Relaxed structures: WNi6Ga

One point defect at a time was put into WNi6Ga: Ga vacancy; W vacancy. The perfect cell has 32 atoms. Its lattice was held, and the atoms relaxed.

A neutral Ga vacancy in WNi6Ga (P4/mmm), 32-atom cell, relaxed in r2SCAN:
{"group": "I4/mmm", "cell": {"a": 7.138, "c": 14.239}, "sites": [["Ga", "2b", 0, 0, 0.5], ["Ga", "4c", 0, 0.5, 0], ["Ni", "8f", 0.25, 0.25, 0.25], ["Ni", "8h", 0.2485, 0.2485, 0], ["Ni", "16n", 0, 0.2475, 0.1244], ["Ni", "16n", 0, 0.2497, 0.374], ["W", "4d", 0, 0.5, 0.25], ["W", "4e", 0, 0, 0.2477]]}

A neutral Ga vacancy in WNi6Ga (P4/mmm), 32-atom cell, relaxed in PBEsol:
{"group": "I4/mmm", "cell": {"a": 7.121, "c": 14.209}, "sites": [["Ga", "2b", 0, 0, 0.5], ["Ga", "4c", 0, 0.5, 0], ["Ni", "8f", 0.25, 0.25, 0.25], ["Ni", "8h", 0.2482, 0.2482, 0], ["Ni", "16n", 0, 0.2474, 0.1244], ["Ni", "16n", 0, 0.2498, 0.3739], ["W", "4d", 0, 0.5, 0.25], ["W", "4e", 0, 0, 0.2479]]}

A neutral Ga vacancy in WNi6Ga (P4/mmm), 32-atom cell, relaxed in r2SCAN+SOC:
{"group": "I4/mmm", "cell": {"a": 7.137, "c": 14.241}, "sites": [["Ga", "2b", 0, 0, 0.5], ["Ga", "4c", 0, 0.5, 0], ["Ni", "8f", 0.25, 0.25, 0.25], ["Ni", "8h", 0.2485, 0.2485, 0], ["Ni", "16n", 0, 0.2475, 0.1244], ["Ni", "16n", 0, 0.2497, 0.3739], ["W", "4d", 0, 0.5, 0.25], ["W", "4e", 0, 0, 0.2477]]}

A neutral W vacancy in WNi6Ga (P4/mmm), 32-atom cell, relaxed in r2SCAN:
{"group": "I4/mmm", "cell": {"a": 7.138, "c": 14.239}, "sites": [["Ga", "4d", 0, 0.5, 0.25], ["Ga", "4e", 0, 0, 0.2477], ["Ni", "8f", 0.25, 0.25, 0.25], ["Ni", "8h", 0.2474, 0.2474, 0], ["Ni", "16n", 0, 0.2495, 0.123], ["Ni", "16n", 0, 0.2497, 0.3757], ["W", "2b", 0, 0, 0.5], ["W", "4c", 0, 0.5, 0]]}

A neutral W vacancy in WNi6Ga (P4/mmm), 32-atom cell, relaxed in PBEsol:
{"group": "I4/mmm", "cell": {"a": 7.121, "c": 14.209}, "sites": [["Ga", "4d", 0, 0.5, 0.25], ["Ga", "4e", 0, 0, 0.2477], ["Ni", "8f", 0.25, 0.25, 0.25], ["Ni", "8h", 0.2474, 0.2474, 0], ["Ni", "16n", 0, 0.2493, 0.1228], ["Ni", "16n", 0, 0.2497, 0.3758], ["W", "2b", 0, 0, 0.5], ["W", "4c", 0, 0.5, 0]]}

A neutral W vacancy in WNi6Ga (P4/mmm), 32-atom cell, relaxed in r2SCAN+SOC:
{"group": "I4/mmm", "cell": {"a": 7.137, "c": 14.241}, "sites": [["Ga", "4d", 0, 0.5, 0.25], ["Ga", "4e", 0, 0, 0.2477], ["Ni", "8f", 0.25, 0.25, 0.25], ["Ni", "8h", 0.2474, 0.2474, 0], ["Ni", "16n", 0, 0.2495, 0.123], ["Ni", "16n", 0, 0.2497, 0.3758], ["W", "2b", 0, 0, 0.5], ["W", "4c", 0, 0.5, 0]]}
